Relaxed structures: Cu2ZnSiS4

The amount of I in Cu2ZnSiS4 was varied, by putting it in place of one S atom (site 1 of 3) in cells of 64, 32 and 16 atoms. In each cell the atoms and the lattice relaxed.

Cu2ZnSiS4 (Pmn21), relaxed in BEEF-vdW (VASP):
{"group": "Pmn2_1", "cell": {"a": 7.407, "b": 6.52, "c": 6.21}, "sites": [["Cu", "4b", 0.2477, 0.1718, 0.0032], ["S", "2a", 0, 0.3594, 0.8768], ["S", "2a", 0, 0.6808, 0.3394], ["S", "4b", 0.2356, 0.8323, 0.8759], ["Si", "2a", 0, 0.6702, 0.9921], ["Zn", "2a", 0, 0.3516, 0.4933]]}

I substituting for S (site 1 of 3) in Cu2ZnSiS4 (Pmn21), 3.12% I, spin-polarized, relaxed in HSE06 (our DFT code):
64
Lattice="7.3694 -6.5259 6.1524 7.3694 6.5259 -6.1524 7.3694 6.5835 6.2123" pbc="T T T"
Cu 9.238 7.674 -3.055
Zn 7.369 4.143 -2.98
Si 11.059 4.364 -3.025
S 9.321 5.426 -2.333
S 11.087 8.9 -2.302
Si 7.369 1.973 -0.082
Cu 9.537 5.699 -0.081
Cu 12.907 5.401 -0.015
Zn 3.723 2.248 0.065
Zn 11.016 2.248 0.065
Si 14.739 2.16 0.059
Si 14.739 8.674 0.093
Zn 11.098 8.897 0.058
S 5.608 0.978 0.73
S 9.131 0.978 0.73
S 1.731 1.116 0.783
S 13.008 1.116 0.783
S 14.739 4.177 0.762
S 12.987 7.621 0.751
S 9.149 7.787 0.822
S 14.739 10.69 0.836
S 11.076 4.401 1.016
I 7.369 4.649 0.975
Cu 5.542 1.124 3.04
Cu 9.197 1.124 3.04
Cu 12.823 7.634 3.049
Cu 16.654 7.634 3.049
Zn 7.369 -2.3 3.111
Si 11.049 -2.162 3.127
Cu 12.871 1.149 3.097
Zn 14.739 4.246 3.125
Cu 9.245 7.719 3.132
Si 11.058 4.395 3.164
Si 18.419 4.395 3.164
Zn 7.369 4.408 3.569
S 5.427 -1.106 3.829
S 9.312 -1.106 3.829
S 12.787 -1.1 3.82
S 11.021 2.374 3.85
S 12.801 5.427 3.855
S 16.676 5.427 3.855
S 11.075 8.939 3.909
S 18.402 8.939 3.909
S 9.406 5.526 3.965
S 14.739 8.51 3.961
S 14.739 2.112 4.094
S 7.369 2.153 4.098
Cu 9.202 -1.125 6.138
Cu 12.571 -0.827 6.071
Si 14.739 2.227 6.235
Zn 11.01 2.371 6.21
Cu 12.882 5.379 6.163
Cu 16.596 5.379 6.163
Cu 9.175 5.484 6.273
Cu 20.303 5.484 6.273
S 9.121 1.095 6.903
S 12.959 1.261 6.974
S 14.739 4.232 6.951
S 11.033 -2.124 7.168
S 11.026 4.471 7.202
S 18.452 4.471 7.202
Cu 12.863 1.193 9.285
S 12.702 -1 10.117
S 14.739 2.146 10.277

I substituting for S (site 1 of 3) in Cu2ZnSiS4 (Pmn21), 3.12% I, spin-polarized, relaxed in PBEsol (our DFT code):
64
Lattice="7.307 -6.39 6.0845 7.307 6.39 -6.0845 7.307 6.4268 6.123" pbc="T T T"
Zn 7.307 4.108 -2.96
Si 10.967 4.277 -3
Cu 9.156 7.522 -3.04
S 9.227 5.354 -2.295
S 10.987 8.647 -2.295
Si 7.307 1.909 -0.061
Cu 9.452 5.554 -0.091
Zn 3.674 2.184 0.047
Zn 10.94 2.184 0.047
Cu 12.801 5.279 -0.022
Zn 11.003 8.672 0.035
Si 14.614 2.113 0.051
Si 14.614 8.475 0.087
S 14.614 4.146 0.746
S 5.528 0.949 0.772
S 9.086 0.949 0.772
S 1.735 1.059 0.791
S 12.879 1.059 0.791
S 12.856 7.422 0.765
S 9.089 7.574 0.824
S 14.614 10.516 0.803
I 7.307 4.461 0.914
S 10.994 4.322 0.953
Cu 5.486 1.094 3.024
Cu 9.127 1.094 3.024
Cu 12.765 1.132 3.045
Cu 12.729 7.472 3.01
Cu 16.499 7.472 3.01
Zn 7.307 -2.236 3.069
Si 10.953 -2.113 3.084
Zn 14.614 4.17 3.078
Si 10.968 4.295 3.116
Si 18.26 4.295 3.116
Cu 9.162 7.552 3.077
Zn 7.307 4.299 3.528
S 5.404 -1.058 3.812
S 9.21 -1.058 3.812
S 12.694 -1.036 3.789
S 10.934 2.257 3.79
S 12.712 5.338 3.831
S 16.516 5.338 3.831
S 10.983 8.676 3.834
S 18.244 8.676 3.834
S 9.296 5.427 3.913
S 14.614 8.337 3.882
S 14.614 2.04 3.993
S 7.307 2.057 4.007
Cu 12.469 -0.836 5.993
Cu 9.12 -1.111 6.062
Si 14.614 2.16 6.146
Zn 10.918 2.282 6.12
Cu 12.778 5.258 6.082
Cu 16.45 5.258 6.082
Cu 9.095 5.339 6.164
Cu 20.133 5.339 6.164
S 9.065 1.032 6.849
S 12.832 1.184 6.909
S 14.614 4.183 6.852
S 10.927 -2.068 7.037
S 10.936 4.382 7.057
S 18.292 4.382 7.057
Cu 12.759 1.162 9.161
S 12.624 -0.963 9.997
S 14.614 2.062 10.099

I substituting for S (site 1 of 3) in Cu2ZnSiS4 (Pmn21), 3.12% I, spin-polarized, relaxed in r2SCAN (our DFT code):
64
Lattice="7.3292 -6.4538 6.118 7.3292 6.4538 -6.118 7.3292 6.5088 6.1755" pbc="T T T"
Zn 7.329 4.114 -2.963
Si 10.998 4.316 -3.011
Cu 9.185 7.588 -3.044
S 9.262 5.386 -2.302
S 11.027 8.767 -2.297
Si 7.329 1.945 -0.087
Cu 9.496 5.642 -0.082
Cu 12.836 5.345 -0.021
Zn 11.041 8.788 0.046
Si 14.658 2.138 0.056
Zn 3.702 2.213 0.06
Zn 10.956 2.213 0.06
Si 14.658 8.575 0.093
S 5.566 0.957 0.749
S 9.092 0.957 0.749
S 1.731 1.089 0.794
S 12.927 1.089 0.794
S 14.658 4.164 0.754
S 12.905 7.52 0.762
S 9.115 7.691 0.832
S 14.658 10.602 0.832
S 11.023 4.362 0.989
I 7.329 4.598 0.972
Cu 5.513 1.105 3.026
Cu 9.146 1.105 3.026
Cu 12.754 7.543 3.028
Cu 16.562 7.543 3.028
Zn 7.329 -2.265 3.086
Si 10.99 -2.138 3.107
Cu 12.802 1.134 3.074
Zn 14.658 4.21 3.101
Si 10.998 4.344 3.144
Si 18.319 4.344 3.144
Cu 9.196 7.634 3.109
Zn 7.329 4.363 3.558
S 5.409 -1.08 3.822
S 9.249 -1.08 3.822
S 12.726 -1.068 3.815
S 10.961 2.313 3.821
S 12.741 5.38 3.851
S 16.576 5.38 3.851
S 14.658 8.408 3.914
S 11.018 8.807 3.882
S 18.299 8.807 3.882
S 9.345 5.481 3.956
S 7.329 2.112 4.056
S 14.658 2.078 4.05
Cu 12.491 -0.812 6.036
Cu 9.151 -1.109 6.097
Cu 12.81 5.32 6.126
Cu 16.507 5.32 6.126
Si 14.658 2.201 6.196
Zn 10.947 2.334 6.164
Cu 9.12 5.422 6.229
Cu 20.197 5.422 6.229
S 9.083 1.066 6.88
S 12.873 1.238 6.949
S 14.658 4.215 6.907
S 10.965 -2.092 7.106
S 10.963 4.429 7.14
S 18.353 4.429 7.14
Cu 12.792 1.18 9.227
S 12.643 -0.973 10.074
S 14.658 2.109 10.196

I substituting for S (site 1 of 3) in Cu2ZnSiS4 (Pmn21), 6.25% I, spin-polarized, relaxed in HSE06 (our DFT code):
32
Lattice="0 -6.5534 6.1477 0 6.6903 6.29 -7.3862 0.0684 6.2189" pbc="T T T"
Zn 0 -2.426 3.14
Cu -1.84 1.169 3.085
S -1.931 -1.127 3.803
S 0 2.203 4.142
Si 0 -4.568 6.066
Cu -2.136 -0.809 6.058
Cu -5.507 -1.128 6.258
Si 0 2.259 6.289
Zn -3.776 2.391 6.275
S -1.759 -5.545 6.907
S -5.628 1.076 6.979
S -1.795 1.279 6.977
S 0 4.272 7.027
S -3.659 -2.11 7.21
I 0 -1.889 7.156
Cu -5.546 1.237 9.304
Cu -1.936 1.195 9.276
Si -3.695 -2.112 9.357
Si -3.691 4.51 9.428
Zn 0 -2.085 9.751
S -5.455 -1.059 10.022
S -3.68 -4.13 10.051
S -3.706 2.492 10.122
S -2.052 -0.982 10.163
S 0 2.042 10.181
S -5.334 5.64 10.235
Cu -5.25 -0.74 12.277
Cu -1.879 -1.059 12.477
Zn -3.61 2.459 12.494
S -5.591 1.347 13.196
S -3.727 -2.042 13.429
Cu -5.45 1.263 15.495

I substituting for S (site 1 of 3) in Cu2ZnSiS4 (Pmn21), 6.25% I, spin-polarized, relaxed in PBEsol (our DFT code):
32
Lattice="0 -6.4099 6.0832 0 6.5253 6.2045 -7.3173 0.0577 6.1439" pbc="T T T"
Zn 0 -2.337 3.097
Cu -1.826 1.136 3.055
S -1.895 -1.063 3.784
S 0 2.103 4.049
Si 0 -4.447 6.001
Cu -2.112 -0.824 5.989
Cu -5.473 -1.098 6.172
Si 0 2.185 6.213
Zn -3.743 2.307 6.179
S -1.76 -5.436 6.876
S -5.557 1.032 6.936
S -1.805 1.204 6.913
S 0 4.221 6.933
S -3.643 -2.051 7.081
I 0 -1.882 7.079
Si -3.66 -2.073 9.242
Cu -5.491 1.193 9.199
Cu -1.913 1.165 9.158
Si -3.657 4.394 9.303
Zn 0 -2.048 9.681
S -3.644 -4.111 9.922
S -5.422 -1.005 9.928
S 0 1.981 10.008
S -3.673 2.357 9.983
S -2.011 -0.935 10.061
S -5.307 5.532 10.122
Cu -5.206 -0.767 12.133
Cu -1.845 -1.04 12.316
Zn -3.574 2.365 12.323
S -5.512 1.262 13.057
S -3.675 -1.993 13.225
Cu -5.404 1.223 15.302

I substituting for S (site 1 of 3) in Cu2ZnSiS4 (Pmn21), 6.25% I, spin-polarized, relaxed in r2SCAN (our DFT code):
32
Lattice="0 -6.474 6.1145 0 6.6108 6.2577 -7.3488 0.0684 6.1861" pbc="T T T"
Zn 0 -2.383 3.121
Cu -1.83 1.147 3.073
S -1.912 -1.094 3.803
S 0 2.156 4.102
Si 0 -4.505 6.019
Cu -2.136 -0.797 6.025
Cu -5.486 -1.103 6.218
Zn -3.764 2.355 6.232
Si 0 2.23 6.256
S -1.754 -5.482 6.894
S -5.595 1.06 6.966
S -1.804 1.254 6.952
S 0 4.254 6.991
I 0 -1.862 7.13
S -3.651 -2.072 7.151
Cu -1.929 1.178 9.22
Si -3.677 -2.086 9.304
Cu -5.519 1.215 9.259
Si -3.671 4.457 9.376
Zn 0 -2.054 9.718
S -3.661 -4.115 9.99
S -5.437 -1.026 9.989
S -2.033 -0.953 10.126
S 0 2.005 10.094
S -3.688 2.427 10.061
S -5.315 5.59 10.197
Cu -5.213 -0.729 12.211
Cu -1.863 -1.034 12.404
Zn -3.585 2.424 12.418
S -5.545 1.322 13.138
S -3.698 -2.003 13.337
Cu -5.419 1.246 15.406

I substituting for S (site 1 of 3) in Cu2ZnSiS4 (Pmn21), 12.5% I, spin-polarized, relaxed in HSE06 (our DFT code):
16
Lattice="0 0.1271 6.2718 0 6.801 0.1332 -7.4044 0 0" pbc="T T T"
Zn -3.702 2.393 0.069
S -5.575 1.129 0.763
S -1.83 1.129 0.763
I 0 4.799 1.013
S -3.702 4.493 1.147
Cu -5.503 1.172 3.085
Cu -1.901 1.172 3.085
Si -3.702 4.557 3.292
Zn 0 4.427 3.629
S -3.702 2.528 3.963
S -5.391 5.686 4.033
S -2.014 5.686 4.033
S 0 2.112 4.056
Si 0 2.169 6.239
Cu -5.138 5.991 6.286
Cu -2.266 5.991 6.286

I substituting for S (site 1 of 3) in Cu2ZnSiS4 (Pmn21), 12.5% I, spin-polarized, relaxed in PBEsol (our DFT code):
16
Lattice="0 0.0889 6.1769 0 6.6508 0.093 -7.3391 0 0" pbc="T T T"
S -5.491 1.075 0.793
S -1.848 1.075 0.793
I 0 4.688 0.924
S -3.67 4.379 1.057
Cu -5.45 1.138 3.055
Cu -1.889 1.138 3.055
Si -3.67 4.443 3.21
Zn 0 4.325 3.554
S -3.67 2.388 3.869
S -5.366 5.595 3.944
S -1.973 5.595 3.944
S 0 2.034 3.964
Cu -5.058 5.828 6.141
Cu -2.281 5.828 6.141
Si 0 2.094 6.18
Zn -3.67 2.389 6.208

I substituting for S (site 1 of 3) in Cu2ZnSiS4 (Pmn21), 12.5% I, spin-polarized, relaxed in r2SCAN (our DFT code):
16
Lattice="0 0.1278 6.2426 0 6.7203 0.1349 -7.3656 0 0" pbc="T T T"
Zn -3.683 2.359 0.057
S -5.534 1.118 0.781
S -1.832 1.118 0.781
I 0 4.759 1.016
S -3.683 4.447 1.128
Cu -5.466 1.143 3.074
Cu -1.9 1.143 3.074
Si -3.683 4.5 3.276
Zn 0 4.374 3.622
S -3.683 2.457 3.936
S 0 2.059 4.006
S -5.372 5.638 4.035
S -1.994 5.638 4.035
Si 0 2.15 6.197
Cu -5.084 5.945 6.252
Cu -2.282 5.945 6.252

I substituting for S (site 1 of 3) in Cu2ZnSiS4 (Pmn21), 12.5% I, spin-polarized, relaxed in BEEF-vdW (VASP):
16
Lattice="0 0.1204 6.3377 0 6.8451 0.1264 -7.4753 0 0" pbc="T T T"
Zn -3.738 2.401 0.064
S -5.624 1.13 0.782
S -1.851 1.13 0.782
I 0 4.826 1.01
S -3.738 4.519 1.163
Cu -5.561 1.181 3.109
Cu -1.914 1.181 3.109
Si -3.738 4.582 3.325
Zn 0 4.437 3.659
S -3.738 2.533 3.999
S 0 2.102 4.099
S -5.441 5.725 4.073
S -2.035 5.725 4.073
Si 0 2.184 6.312
Cu -5.148 6.039 6.331
Cu -2.327 6.039 6.331
